Computed properties of Ga4AlN2As3 (R3m)

The starting structure is that of GaAs (F-43m), with 1/5 of the Ga replaced by Al and 2/5 of the As replaced by N in one ordered arrangement.

Method
We optimised the atoms and lattice with plane-wave r2SCAN in VASP, keeping the symmetry. For comparison we relaxed it with PBEsol (Quantum ESPRESSO) and the machine-learned potential PET-MAD-S 1.6.

Computing times, on virtual CPUs of a shared Intel Xeon server
Method | k-points | One run
r2SCAN (VASP) | 9×9×9 | not given
PBEsol (Quantum ESPRESSO) | 9×9×9 | 2.4 min on 16 CPUs
r2SCAN+D3(BJ) (VASP) | 9×9×9 | not given
PET-MAD-S 1.6 | n/a | under 1 s on 1 CPU
One run is the wall time to compute the 10-atom cell from scratch, at fixed geometry with those k-points, plus any analysis of its bands, orbitals and charges, which differs between methods.

The density of states is a broadened average over interpolated bands, and can be 20% or more from the value at the Fermi level itself.

Structure
The crystal is trigonal (R3m). Its primitive cell in extended XYZ format, in Å:
10
Lattice="-1.8359 3.1799 0 -1.8359 -3.1799 0 1.8359 -1.06 15.177" pbc="T T T"
N -1.836 1.06 5.592
N -1.836 -1.06 8.068
Al 0 0 8.529
Ga 0 0 0.209
Ga -1.836 1.06 3.642
Ga -1.836 -1.06 6.112
Ga 0 -2.12 11.964
As 0 0 2.618
As 0 0 10.973
As 0 -2.12 14.384

Properties
Method | Formation energy (eV/atom) | Volume per atom (Å³) | Bulk modulus (GPa) | Density of states at E_F (states/eV per atom)
r2SCAN | −0.306 | 17.72 | n/a | 0.06
PBEsol | −0.204 | 17.65 | n/a | 0.08
PET-MAD-S 1.6 | −0.301 | 17.64 | 95 | n/a

It has no band gap in r2SCAN.

Stability
At 0 K, PET-MAD-S 1.6 finds no imaginary vibration in a supercell of 40 atoms.